Relaxed structures from a DFT study of interstitial O in Ge (Fd-3m)

They can include metastable forms and reference structures, such as a clean host or a free molecule. Learned potentials proposed many of the starting structures, and made any amorphous part.

A periodic cell (Ge54O, charge -2), relaxed in r2SCAN:
55
Lattice="8.5147 -8.5147 0 8.5147 0 8.5147 0 -8.5147 8.5147" pbc="T T T"
Ge 7.809 -6.391 2.102
Ge 4.962 -3.546 2.1
Ge 2.252 -0.579 2.265
Ge 9.222 -10.646 3.452
Ge 6.388 -7.808 3.545
Ge 3.546 -4.966 3.546
Ge 7.826 -9.243 4.933
Ge 2.11 -3.53 4.932
Ge 4.967 -6.389 4.959
Ge 10.592 -6.358 4.979
Ge 7.818 -3.54 4.962
Ge 4.987 -0.776 4.973
Ge 9.244 -13.479 6.376
Ge 12.06 -10.661 6.375
Ge 6.389 -10.627 6.373
Ge 3.543 -7.81 6.386
Ge 9.213 -7.806 6.372
Ge 6.389 -4.965 6.386
Ge 7.801 -12.067 7.784
Ge 4.955 -9.253 7.793
Ge 10.649 -9.221 7.785
Ge 2.101 -6.398 7.795
Ge 7.831 -6.379 7.793
Ge 13.48 -6.383 7.777
Ge 10.648 -3.553 7.822
Ge 4.976 -3.523 7.794
Ge 7.78 -0.689 7.809
Ge 6.375 -13.493 9.214
Ge 12.048 -13.469 9.154
Ge 9.224 -10.643 9.221
Ge 6.398 -7.821 9.155
Ge 12.075 -7.793 9.213
Ge 9.253 -16.365 9.265
Ge 14.945 -10.678 9.266
Ge 3.504 -10.607 9.271
Ge 9.187 -4.927 9.269
Ge 4.967 -6.384 10.463
Ge 10.651 -12.07 10.634
Ge 7.797 -9.218 10.634
Ge 13.485 -9.229 10.616
Ge 10.64 -6.384 10.617
Ge 7.67 -3.682 10.781
Ge 9.204 -13.482 12.061
Ge 6.388 -10.671 12.059
Ge 12.063 -10.622 12.061
Ge 9.25 -7.809 12.06
Ge 12.316 -16.068 12.27
Ge 14.651 -13.74 12.274
O 13.504 -14.919 13.355
Ge 13.459 -12.006 13.492
Ge 10.632 -9.24 13.477
Ge 7.875 -6.407 13.49
Ge 14.873 -16.291 14.854
Ge 12.072 -13.485 14.883
Ge 9.218 -10.64 14.946

A periodic cell (Ge54O), relaxed in r2SCAN:
55
Lattice="8.5147 -8.5147 0 8.5147 0 8.5147 0 -8.5147 8.5147" pbc="T T T"
Ge 4.84 -3.419 2.138
Ge 2.099 -0.681 2.189
Ge 7.551 -6.135 2.314
Ge 9.228 -10.679 3.579
Ge 6.399 -7.856 3.571
Ge 3.546 -4.965 3.558
Ge 5.006 -6.396 4.925
Ge 7.812 -3.591 4.916
Ge 7.825 -9.254 4.991
Ge 10.675 -6.402 4.99
Ge 2.124 -3.582 5.003
Ge 5.001 -0.7 5.001
Ge 3.647 -7.842 6.301
Ge 9.25 -13.54 6.435
Ge 6.421 -10.691 6.412
Ge 12.08 -10.657 6.393
Ge 9.246 -7.823 6.401
Ge 6.407 -4.986 6.38
Ge 2.282 -6.44 7.707
Ge 7.86 -0.866 7.695
Ge 7.821 -12.115 7.846
Ge 4.998 -9.244 7.787
Ge 10.665 -9.242 7.812
Ge 7.823 -6.401 7.799
Ge 13.535 -6.4 7.848
Ge 4.988 -3.566 7.794
Ge 10.663 -3.578 7.788
Ge 0.925 -8.027 8.936
Ge 12.1 -13.522 9.214
Ge 9.24 -10.662 9.233
Ge 14.943 -10.673 9.214
Ge 3.467 -10.562 9.207
Ge 6.405 -7.823 9.225
Ge 12.084 -7.818 9.235
Ge 9.243 -4.982 9.226
O 8.16 -15.304 9.268
Ge 6.237 -13.331 9.286
Ge 10.671 -12.094 10.617
Ge 7.821 -9.24 10.641
Ge 13.516 -9.247 10.621
Ge 4.996 -6.407 10.645
Ge 10.659 -6.399 10.641
Ge 7.825 -3.573 10.644
Ge 12.11 -10.687 12.043
Ge 12.098 -16.319 12.093
Ge 9.279 -13.497 12.076
Ge 14.936 -13.514 12.081
Ge 6.384 -10.637 12.071
Ge 9.252 -7.831 12.066
Ge 10.687 -9.267 13.444
Ge 13.514 -12.094 13.484
Ge 7.841 -6.42 13.492
Ge 9.263 -10.749 14.806
Ge 14.961 -16.34 14.95
Ge 12.113 -13.515 14.929

A periodic cell (Ge54O), relaxed in r2SCAN:
55
Lattice="8.5147 -8.5147 0 8.5147 0 8.5147 0 -8.5147 8.5147" pbc="T T T"
Ge 7.814 -6.371 2.11
Ge 4.961 -3.522 2.127
Ge 2.147 -0.688 2.119
Ge 6.367 -7.78 3.507
Ge 9.247 -10.598 3.572
Ge 3.527 -4.778 3.677
Ge 7.795 -9.177 4.941
Ge 4.941 -6.351 4.914
Ge 10.658 -6.363 4.948
Ge 7.822 -3.531 4.952
Ge 4.986 -0.679 4.963
Ge 2.137 -3.407 5.084
Ge 9.233 -13.439 6.413
Ge 6.398 -10.61 6.377
Ge 3.557 -7.769 6.369
Ge 9.233 -7.777 6.37
Ge 6.389 -4.968 6.353
Ge 12.102 -10.561 6.46
Ge 13.541 -6.344 7.734
Ge 7.797 -12.029 7.812
Ge 4.976 -9.19 7.779
Ge 10.628 -9.179 7.823
Ge 2.145 -6.361 7.797
Ge 7.811 -6.373 7.779
Ge 5.009 -3.54 7.797
Ge 10.698 -3.503 7.752
Ge 7.861 -0.705 7.773
Ge 12.383 -8.029 9.036
Ge 9.303 -4.969 9.149
Ge 9.245 -16.301 9.22
Ge 6.384 -13.465 9.231
Ge 12.086 -13.459 9.22
Ge 15.077 -10.754 9.202
Ge 3.569 -10.61 9.218
Ge 9.231 -10.621 9.239
Ge 6.397 -7.782 9.218
Ge 10.662 -12.045 10.631
Ge 13.679 -9.369 10.577
Ge 7.807 -9.193 10.643
O 11.905 -7.198 10.559
Ge 4.987 -6.362 10.635
Ge 7.936 -3.608 10.651
Ge 10.487 -6.127 10.913
Ge 9.235 -13.465 12.049
Ge 12.097 -10.597 12.009
Ge 12.081 -16.296 12.06
Ge 14.924 -13.457 12.059
Ge 6.395 -10.625 12.065
Ge 9.151 -7.757 12.113
Ge 13.501 -12.014 13.441
Ge 10.676 -9.165 13.416
Ge 7.789 -6.344 13.521
Ge 9.28 -10.607 14.843
Ge 14.941 -16.302 14.896
Ge 12.098 -13.452 14.859

A periodic cell (Ge54O), relaxed in r2SCAN:
55
Lattice="8.5147 -8.5147 0 8.5147 0 8.5147 0 -8.5147 8.5147" pbc="T T T"
Ge 7.811 -6.403 2.115
Ge 2.11 -0.747 2.085
Ge 5.036 -3.566 2.208
Ge 9.22 -10.649 3.546
Ge 6.38 -7.807 3.547
Ge 3.548 -4.978 3.575
Ge 10.609 -6.397 4.941
Ge 7.797 -9.229 4.954
Ge 4.967 -6.4 4.979
Ge 2.119 -3.55 4.965
Ge 7.781 -3.563 4.955
Ge 4.929 -0.681 4.957
Ge 9.207 -13.483 6.382
Ge 6.384 -10.644 6.389
Ge 12.051 -10.637 6.384
Ge 3.536 -7.811 6.405
Ge 9.213 -7.812 6.389
Ge 6.381 -4.967 6.404
O 9.642 -2.414 7.737
Ge 7.797 -12.067 7.802
Ge 4.96 -9.246 7.811
Ge 10.634 -9.227 7.803
Ge 2.109 -6.385 7.797
Ge 7.806 -6.395 7.811
Ge 13.374 -6.286 7.815
Ge 4.95 -3.544 7.797
Ge 7.616 -0.542 7.76
Ge 10.825 -3.732 8.085
Ge 9.205 -16.346 9.188
Ge 6.388 -13.484 9.239
Ge 12.054 -13.488 9.221
Ge 9.208 -10.64 9.229
Ge 14.899 -10.633 9.193
Ge 6.371 -7.807 9.23
Ge 12.051 -7.81 9.235
Ge 3.665 -10.676 9.335
Ge 9.227 -5.073 9.316
Ge 10.633 -12.064 10.626
Ge 7.794 -9.22 10.647
Ge 13.479 -9.233 10.633
Ge 4.953 -6.387 10.64
Ge 7.819 -3.539 10.606
Ge 10.644 -6.443 10.703
Ge 12.019 -16.33 12.029
Ge 14.891 -13.451 12.032
Ge 9.213 -13.477 12.053
Ge 6.387 -10.627 12.101
Ge 12.042 -10.638 12.053
Ge 9.198 -7.796 12.083
Ge 10.642 -9.19 13.449
Ge 13.477 -12.038 13.457
Ge 7.762 -6.357 13.469
Ge 8.923 -10.339 14.713
Ge 12.001 -13.432 14.846
Ge 14.745 -16.177 14.895

A periodic cell (Ge128O), relaxed in r2SCAN:
129
Lattice="11.353 -11.353 0 11.353 0 11.353 0 -11.353 11.353" pbc="T T T"
Ge 4.915 -3.498 2.125
Ge 2.122 -0.704 2.148
Ge 7.663 -6.246 2.15
Ge 10.361 -8.948 2.305
Ge 12.049 -13.483 3.549
Ge 3.533 -4.955 3.54
Ge 9.185 -10.649 3.584
Ge 6.36 -7.784 3.553
Ge 10.638 -12.061 4.972
Ge 7.783 -9.213 4.974
Ge 13.48 -9.221 4.973
Ge 4.945 -6.373 4.972
Ge 10.631 -6.372 4.969
Ge 2.12 -3.545 4.971
Ge 7.791 -3.529 4.972
Ge 4.964 -0.704 4.97
Ge 12.058 -16.322 6.389
Ge 9.221 -13.484 6.387
Ge 14.896 -13.478 6.384
Ge 6.389 -10.645 6.362
Ge 12.061 -10.644 6.386
Ge 3.532 -7.795 6.386
Ge 9.217 -7.8 6.383
Ge 6.379 -4.962 6.382
Ge 10.628 -3.591 7.746
Ge 10.639 -14.904 7.807
Ge 7.802 -12.057 7.795
Ge 13.48 -12.063 7.809
Ge 5.004 -9.211 7.75
Ge 10.64 -9.222 7.8
Ge 16.321 -9.222 7.807
Ge 2.109 -6.392 7.823
Ge 7.8 -6.381 7.802
Ge 13.474 -6.385 7.794
Ge 4.963 -3.546 7.804
Ge 7.81 -0.692 7.822
Ge 3.634 -10.665 9.123
Ge 9.229 -16.328 9.228
Ge 14.895 -16.32 9.22
Ge 6.391 -13.485 9.211
Ge 12.058 -13.483 9.223
Ge 17.738 -13.478 9.22
Ge 9.222 -10.642 9.217
Ge 14.901 -10.641 9.224
Ge 6.385 -7.805 9.214
Ge 12.06 -7.804 9.217
Ge 9.223 -4.967 9.215
Ge 12.056 -19.18 9.25
Ge 2.262 -9.252 10.521
Ge 10.673 -0.85 10.514
Ge 7.803 -14.898 10.636
Ge 13.48 -14.902 10.644
Ge 4.975 -12.066 10.628
Ge 10.64 -12.061 10.64
Ge 16.321 -12.063 10.644
Ge 7.804 -9.223 10.637
Ge 13.479 -9.223 10.64
Ge 4.966 -6.387 10.637
Ge 10.641 -6.386 10.637
Ge 16.316 -6.385 10.635
Ge 13.483 -3.558 10.627
Ge 7.806 -3.547 10.638
Ge 10.625 -17.752 10.674
Ge 19.171 -9.208 10.673
Ge 0.925 -10.864 11.742
Ge 14.905 -19.173 12.047
Ge 6.3 -16.235 12.042
Ge 3.519 -13.455 12.046
Ge 20.593 -13.486 12.046
O 11.016 -20.997 12.14
Ge 9.048 -18.983 12.108
Ge 12.052 -16.316 12.059
Ge 17.741 -16.322 12.052
Ge 9.22 -13.48 12.056
Ge 14.898 -13.48 12.06
Ge 6.385 -10.643 12.054
Ge 12.06 -10.642 12.058
Ge 17.735 -10.634 12.059
Ge 9.222 -7.804 12.056
Ge 14.898 -7.801 12.056
Ge 12.061 -4.967 12.053
Ge 13.476 -17.748 13.461
Ge 10.636 -14.897 13.482
Ge 16.322 -14.904 13.47
Ge 7.803 -12.061 13.476
Ge 13.479 -12.061 13.48
Ge 19.168 -12.057 13.462
Ge 4.972 -9.224 13.478
Ge 10.641 -9.223 13.477
Ge 16.315 -9.218 13.481
Ge 7.804 -6.387 13.478
Ge 13.479 -6.385 13.476
Ge 10.642 -3.554 13.478
Ge 14.901 -21.985 14.902
Ge 17.742 -19.16 14.9
Ge 12.07 -19.126 14.93
Ge 9.203 -16.296 14.905
Ge 14.904 -16.332 14.88
Ge 20.577 -16.324 14.9
Ge 6.373 -13.47 14.893
Ge 12.06 -13.481 14.896
Ge 17.75 -13.485 14.879
Ge 9.222 -10.643 14.895
Ge 14.899 -10.642 14.896
Ge 12.061 -7.804 14.895
Ge 16.32 -17.741 16.315
Ge 13.485 -14.911 16.298
Ge 19.159 -14.902 16.315
Ge 10.641 -12.063 16.316
Ge 16.329 -12.068 16.298
Ge 7.808 -9.226 16.322
Ge 13.48 -9.223 16.316
Ge 10.644 -6.39 16.321
Ge 17.739 -21.994 17.741
Ge 14.903 -19.156 17.739
Ge 20.579 -19.16 17.743
Ge 12.061 -16.329 17.71
Ge 17.741 -16.323 17.734
Ge 9.213 -13.467 17.738
Ge 14.912 -13.494 17.709
Ge 12.062 -10.645 17.731
Ge 16.321 -14.904 19.148
Ge 13.496 -12.079 19.121
Ge 19.159 -17.741 19.16
Ge 10.648 -9.231 19.162
Ge 12.083 -13.576 20.47
Ge 20.599 -21.993 20.603
Ge 17.746 -19.164 20.581
Ge 14.902 -16.326 20.563

A periodic cell (Ge128O), relaxed in r2SCAN:
129
Lattice="11.353 -11.353 0 11.353 0 11.353 0 -11.353 11.353" pbc="T T T"
Ge 10.655 -9.225 2.126
Ge 7.811 -6.392 2.125
Ge 4.953 -3.547 2.138
Ge 2.137 -0.704 2.132
Ge 6.368 -7.809 3.519
Ge 12.067 -13.46 3.567
Ge 9.232 -10.632 3.558
Ge 3.52 -4.811 3.688
Ge 4.942 -6.379 4.937
Ge 10.644 -12.048 4.974
Ge 7.796 -9.207 4.956
Ge 13.488 -9.22 4.967
Ge 10.649 -6.385 4.965
Ge 7.81 -3.551 4.964
Ge 4.978 -0.704 4.968
Ge 2.118 -3.432 5.08
Ge 12.059 -16.301 6.415
Ge 9.228 -13.475 6.395
Ge 6.392 -10.638 6.384
Ge 12.073 -10.636 6.397
Ge 3.552 -7.796 6.383
Ge 9.228 -7.806 6.385
Ge 6.385 -4.984 6.37
Ge 14.926 -13.422 6.458
Ge 10.64 -14.888 7.825
Ge 7.808 -12.056 7.806
Ge 13.492 -12.028 7.842
Ge 4.972 -9.218 7.797
Ge 10.646 -9.221 7.805
Ge 16.331 -9.225 7.801
Ge 2.136 -6.381 7.805
Ge 7.809 -6.386 7.798
Ge 13.492 -6.386 7.797
Ge 4.985 -3.558 7.804
Ge 10.654 -3.549 7.8
Ge 7.821 -0.713 7.799
Ge 12.072 -19.155 9.226
Ge 9.223 -16.315 9.242
Ge 14.907 -16.317 9.229
Ge 6.391 -13.479 9.231
Ge 12.069 -13.47 9.242
Ge 17.758 -13.494 9.22
Ge 3.557 -10.639 9.224
Ge 9.229 -10.639 9.232
Ge 14.918 -10.633 9.246
Ge 6.391 -7.804 9.225
Ge 12.068 -7.799 9.22
Ge 9.232 -4.971 9.219
Ge 10.651 -17.739 10.642
Ge 13.489 -14.898 10.646
Ge 4.973 -12.057 10.641
Ge 16.344 -12.081 10.636
Ge 2.138 -9.221 10.64
Ge 7.809 -9.22 10.643
Ge 13.466 -9.234 10.635
Ge 19.194 -9.239 10.63
Ge 4.974 -6.384 10.64
Ge 10.645 -6.394 10.636
Ge 16.384 -6.378 10.572
Ge 7.824 -3.554 10.643
Ge 13.507 -3.541 10.633
Ge 10.665 -0.719 10.642
Ge 7.797 -14.9 10.657
Ge 10.645 -12.054 10.654
Ge 15.211 -8.067 11.866
Ge 17.881 -10.773 12.04
Ge 12.08 -4.968 12.031
Ge 12.074 -21.996 12.065
Ge 9.236 -19.161 12.065
Ge 14.909 -19.156 12.066
Ge 6.379 -16.329 12.076
Ge 12.069 -16.319 12.067
Ge 17.749 -16.321 12.064
Ge 3.556 -13.474 12.069
Ge 9.226 -13.48 12.07
Ge 14.914 -13.484 12.066
Ge 20.639 -13.53 12.07
Ge 6.393 -10.641 12.067
Ge 12.067 -10.641 12.082
Ge 9.226 -7.803 12.068
Ge 16.494 -9.39 13.435
O 14.682 -7.218 13.356
Ge 13.49 -17.738 13.48
Ge 10.648 -14.901 13.481
Ge 16.332 -14.903 13.48
Ge 7.809 -12.06 13.486
Ge 13.495 -12.065 13.48
Ge 19.248 -12.139 13.498
Ge 4.975 -9.222 13.481
Ge 10.641 -9.214 13.488
Ge 7.811 -6.382 13.484
Ge 10.688 -3.576 13.496
Ge 13.294 -6.147 13.778
Ge 14.909 -21.991 14.908
Ge 12.069 -19.156 14.904
Ge 17.747 -19.157 14.906
Ge 9.228 -16.323 14.901
Ge 14.909 -16.318 14.903
Ge 20.575 -16.314 14.913
Ge 6.389 -13.486 14.903
Ge 12.071 -13.482 14.901
Ge 17.744 -13.484 14.909
Ge 9.231 -10.642 14.907
Ge 14.921 -10.629 14.873
Ge 11.969 -7.786 14.983
Ge 16.328 -17.737 16.317
Ge 13.491 -14.898 16.317
Ge 19.16 -14.896 16.326
Ge 10.657 -12.059 16.315
Ge 16.321 -12.049 16.31
Ge 7.814 -9.22 16.322
Ge 13.498 -9.198 16.29
Ge 10.594 -6.366 16.381
Ge 17.751 -21.997 17.742
Ge 14.912 -19.159 17.74
Ge 12.072 -16.321 17.738
Ge 17.747 -16.323 17.745
Ge 9.236 -13.484 17.735
Ge 14.913 -13.478 17.735
Ge 12.093 -10.636 17.718
Ge 20.571 -19.162 17.768
Ge 13.495 -12.057 19.148
Ge 10.669 -9.23 19.147
Ge 19.173 -17.738 19.159
Ge 16.33 -14.895 19.152
Ge 20.608 -22.005 20.569
Ge 17.783 -19.17 20.552
Ge 14.912 -16.319 20.566
Ge 12.08 -13.482 20.57

A periodic cell (Ge128O), relaxed in r2SCAN:
129
Lattice="11.353 -11.353 0 11.353 0 11.353 0 -11.353 11.353" pbc="T T T"
Ge 10.632 -9.219 2.119
Ge 7.799 -6.383 2.127
Ge 2.108 -0.692 2.127
Ge 4.976 -3.536 2.157
Ge 9.221 -10.642 3.546
Ge 12.057 -13.475 3.554
Ge 6.383 -7.802 3.554
Ge 3.554 -4.965 3.566
Ge 7.773 -3.558 4.943
Ge 10.639 -12.055 4.969
Ge 7.803 -9.225 4.963
Ge 13.464 -9.201 4.971
Ge 4.972 -6.387 4.981
Ge 10.623 -6.383 4.96
Ge 2.124 -3.543 4.967
Ge 4.935 -0.686 4.957
Ge 12.057 -16.314 6.391
Ge 9.218 -13.475 6.392
Ge 14.89 -13.471 6.388
Ge 6.38 -10.638 6.389
Ge 12.057 -10.633 6.392
Ge 3.546 -7.807 6.398
Ge 9.216 -7.806 6.389
Ge 6.383 -4.961 6.408
O 9.672 -2.435 7.725
Ge 10.637 -14.894 7.808
Ge 7.798 -12.055 7.806
Ge 13.473 -12.054 7.807
Ge 4.965 -9.225 7.814
Ge 10.636 -9.218 7.807
Ge 16.231 -9.131 7.819
Ge 2.124 -6.382 7.805
Ge 7.812 -6.389 7.814
Ge 13.44 -6.341 7.821
Ge 4.956 -3.535 7.805
Ge 7.623 -0.53 7.761
Ge 10.852 -3.743 8.111
Ge 12.057 -19.156 9.226
Ge 9.218 -16.314 9.232
Ge 14.896 -16.316 9.226
Ge 6.381 -13.475 9.231
Ge 12.057 -13.475 9.232
Ge 17.747 -13.465 9.197
Ge 3.537 -10.641 9.231
Ge 9.218 -10.638 9.231
Ge 14.892 -10.637 9.231
Ge 6.38 -7.799 9.232
Ge 12.06 -7.813 9.239
Ge 9.239 -5.085 9.333
Ge 10.638 -17.737 10.641
Ge 7.799 -14.893 10.647
Ge 13.479 -14.895 10.642
Ge 4.961 -12.058 10.648
Ge 10.636 -12.055 10.647
Ge 16.327 -12.062 10.633
Ge 2.119 -9.22 10.645
Ge 7.803 -9.216 10.649
Ge 19.162 -9.232 10.633
Ge 4.962 -6.378 10.644
Ge 7.825 -3.538 10.618
Ge 10.638 -0.733 10.615
Ge 13.48 -9.227 10.655
Ge 10.656 -6.462 10.728
Ge 16.326 -6.383 10.658
Ge 13.579 -3.562 10.748
Ge 12.035 -21.997 12.046
Ge 17.737 -16.293 12.045
Ge 9.213 -19.154 12.059
Ge 14.891 -19.149 12.064
Ge 6.382 -16.306 12.079
Ge 12.057 -16.315 12.061
Ge 3.584 -13.461 12.126
Ge 9.217 -13.474 12.07
Ge 14.896 -13.468 12.057
Ge 20.578 -13.481 12.064
Ge 6.375 -10.632 12.065
Ge 12.049 -10.636 12.075
Ge 17.735 -10.638 12.062
Ge 9.207 -7.827 12.112
Ge 14.898 -7.801 12.075
Ge 12.071 -4.974 12.092
Ge 13.473 -17.73 13.481
Ge 10.639 -14.896 13.475
Ge 16.314 -14.888 13.471
Ge 7.794 -12.051 13.479
Ge 13.479 -12.054 13.479
Ge 19.154 -12.059 13.474
Ge 4.955 -9.212 13.482
Ge 10.633 -9.219 13.497
Ge 16.318 -9.222 13.484
Ge 7.789 -6.363 13.476
Ge 13.484 -6.39 13.505
Ge 10.641 -3.545 13.486
Ge 14.873 -21.977 14.899
Ge 12.047 -19.151 14.896
Ge 17.72 -19.128 14.896
Ge 9.219 -16.313 14.894
Ge 14.892 -16.302 14.896
Ge 20.571 -16.314 14.906
Ge 6.372 -13.466 14.906
Ge 12.055 -13.473 14.892
Ge 17.737 -13.479 14.9
Ge 9.205 -10.611 14.888
Ge 14.898 -10.641 14.907
Ge 12.061 -7.812 14.921
Ge 16.298 -17.719 16.321
Ge 13.48 -14.877 16.312
Ge 19.152 -14.896 16.322
Ge 16.321 -12.06 16.316
Ge 10.646 -12.013 16.271
Ge 7.78 -9.19 16.309
Ge 13.48 -9.234 16.335
Ge 10.639 -6.38 16.32
Ge 8.942 -13.184 17.553
Ge 17.593 -21.851 17.713
Ge 14.839 -19.094 17.749
Ge 20.566 -19.147 17.741
Ge 12.043 -16.298 17.711
Ge 17.73 -16.314 17.745
Ge 14.902 -13.473 17.744
Ge 12.049 -10.647 17.758
Ge 19.15 -17.731 19.16
Ge 16.316 -14.894 19.161
Ge 13.479 -12.076 19.168
Ge 10.629 -9.216 19.157
Ge 20.561 -22.011 20.549
Ge 17.734 -19.15 20.588
Ge 14.913 -16.318 20.597
Ge 12.2 -13.508 20.708

A periodic cell (Ge54O), relaxed in HSE06:
55
Lattice="8.5147 -8.5147 0 8.5147 0 8.5147 0 -8.5147 8.5147" pbc="T T T"
Ge 4.838 -3.417 2.139
Ge 2.106 -0.688 2.181
Ge 7.556 -6.141 2.312
Ge 9.223 -10.674 3.576
Ge 6.388 -7.848 3.58
Ge 3.541 -4.959 3.561
Ge 4.998 -6.389 4.928
Ge 7.804 -3.587 4.917
Ge 7.819 -9.251 4.987
Ge 10.671 -6.399 4.984
Ge 2.118 -3.575 5.003
Ge 4.996 -0.695 5.001
Ge 3.64 -7.841 6.304
Ge 9.246 -13.54 6.433
Ge 6.418 -10.692 6.409
Ge 12.081 -10.658 6.393
Ge 9.253 -7.831 6.397
Ge 6.413 -4.994 6.382
Ge 2.276 -6.439 7.707
Ge 7.864 -0.859 7.695
Ge 7.817 -12.114 7.842
Ge 4.999 -9.242 7.783
Ge 10.668 -9.246 7.816
Ge 7.832 -6.41 7.797
Ge 13.534 -6.396 7.843
Ge 4.993 -3.568 7.787
Ge 10.663 -3.581 7.782
Ge 9.432 -16.531 8.947
Ge 12.103 -13.52 9.21
Ge 9.241 -10.668 9.234
Ge 14.944 -10.675 9.21
Ge 3.469 -10.566 9.198
Ge 6.41 -7.827 9.225
Ge 12.091 -7.821 9.235
Ge 9.248 -4.989 9.226
O 8.189 -15.332 9.335
Ge 6.238 -13.334 9.291
Ge 10.675 -12.096 10.617
Ge 7.824 -9.244 10.641
Ge 13.522 -9.248 10.621
Ge 4.998 -6.408 10.639
Ge 10.666 -6.403 10.641
Ge 7.828 -3.575 10.638
Ge 12.109 -10.684 12.041
Ge 12.094 -16.318 12.088
Ge 9.273 -13.486 12.081
Ge 14.934 -13.512 12.074
Ge 6.378 -10.633 12.074
Ge 9.25 -7.829 12.067
Ge 10.684 -9.265 13.443
Ge 13.514 -12.093 13.478
Ge 7.836 -6.415 13.488
Ge 9.261 -10.747 14.808
Ge 14.961 -16.338 14.948
Ge 12.113 -13.515 14.922

A periodic cell (Ge54O, charge -2), relaxed in HSE06:
55
Lattice="8.5147 -8.5147 0 8.5147 0 8.5147 0 -8.5147 8.5147" pbc="T T T"
Ge 7.81 -6.397 2.094
Ge 4.956 -3.547 2.095
Ge 2.261 -0.572 2.279
Ge 9.222 -10.645 3.431
Ge 6.389 -7.808 3.546
Ge 3.544 -4.966 3.546
Ge 7.832 -9.248 4.923
Ge 2.103 -3.523 4.923
Ge 4.965 -6.389 4.962
Ge 10.591 -6.359 4.977
Ge 7.823 -3.533 4.966
Ge 4.987 -0.777 4.974
Ge 9.25 -13.476 6.376
Ge 12.057 -10.668 6.375
Ge 6.391 -10.622 6.372
Ge 3.54 -7.814 6.39
Ge 9.208 -7.809 6.371
Ge 6.392 -4.962 6.387
Ge 7.801 -12.067 7.783
Ge 4.948 -9.26 7.798
Ge 10.649 -9.221 7.783
Ge 2.094 -6.407 7.799
Ge 7.838 -6.371 7.795
Ge 13.479 -6.382 7.771
Ge 10.652 -3.558 7.827
Ge 4.985 -3.517 7.797
Ge 7.775 -0.684 7.812
Ge 12.047 -13.468 9.148
Ge 6.399 -7.822 9.149
Ge 6.374 -13.495 9.212
Ge 9.224 -10.643 9.222
Ge 12.077 -7.793 9.212
Ge 9.257 -16.382 9.272
Ge 14.96 -10.682 9.273
Ge 3.49 -10.605 9.279
Ge 9.181 -4.912 9.276
Ge 4.967 -6.384 10.46
Ge 10.652 -12.072 10.634
Ge 7.795 -9.216 10.636
Ge 13.494 -9.229 10.609
Ge 10.64 -6.378 10.608
Ge 7.663 -3.688 10.796
Ge 9.197 -13.483 12.058
Ge 6.386 -10.677 12.057
Ge 12.064 -10.615 12.057
Ge 9.258 -7.808 12.058
Ge 12.325 -16.062 12.275
Ge 14.644 -13.747 12.279
O 13.504 -14.918 13.342
Ge 13.459 -12.005 13.49
Ge 10.627 -9.246 13.482
Ge 7.876 -6.407 13.489
Ge 14.877 -16.295 14.855
Ge 12.066 -13.479 14.883
Ge 9.217 -10.64 14.962

A periodic cell (Ge54O), relaxed in DD-RSH-CAM:
55
Lattice="8.5147 -8.5147 0 8.5147 0 8.5147 0 -8.5147 8.5147" pbc="T T T"
Ge 4.821 -3.399 2.137
Ge 2.085 -0.667 2.195
Ge 7.564 -6.149 2.295
Ge 9.225 -10.682 3.583
Ge 6.401 -7.856 3.571
Ge 3.545 -4.961 3.558
Ge 5.008 -6.39 4.919
Ge 7.804 -3.598 4.905
Ge 7.82 -9.257 4.993
Ge 10.677 -6.399 4.99
Ge 2.121 -3.583 5.007
Ge 5.004 -0.697 5.005
Ge 3.648 -7.842 6.297
Ge 9.248 -13.544 6.44
Ge 6.417 -10.697 6.415
Ge 12.08 -10.657 6.392
Ge 9.252 -7.83 6.397
Ge 6.415 -4.996 6.38
Ge 2.285 -6.44 7.709
Ge 7.865 -0.869 7.695
Ge 7.818 -12.12 7.845
Ge 4.998 -9.242 7.785
Ge 10.668 -9.245 7.816
Ge 7.831 -6.41 7.798
Ge 13.54 -6.396 7.848
Ge 4.994 -3.569 7.783
Ge 10.662 -3.579 7.784
Ge 9.413 -16.513 8.952
Ge 12.105 -13.517 9.21
Ge 9.24 -10.668 9.234
Ge 14.942 -10.676 9.21
Ge 3.447 -10.544 9.197
Ge 6.408 -7.826 9.226
Ge 12.091 -7.82 9.236
Ge 9.246 -4.986 9.227
O 8.176 -15.32 9.316
Ge 6.228 -13.323 9.295
Ge 10.677 -12.095 10.616
Ge 13.522 -9.25 10.62
Ge 7.822 -9.244 10.64
Ge 4.997 -6.407 10.641
Ge 10.665 -6.401 10.641
Ge 7.826 -3.574 10.64
Ge 12.109 -10.683 12.043
Ge 12.1 -16.318 12.095
Ge 9.281 -13.499 12.071
Ge 14.935 -13.513 12.077
Ge 6.379 -10.636 12.072
Ge 9.251 -7.83 12.065
Ge 10.684 -9.264 13.444
Ge 13.514 -12.094 13.479
Ge 7.839 -6.417 13.49
Ge 9.262 -10.755 14.799
Ge 12.117 -13.513 14.93
Ge 14.966 -16.34 14.955
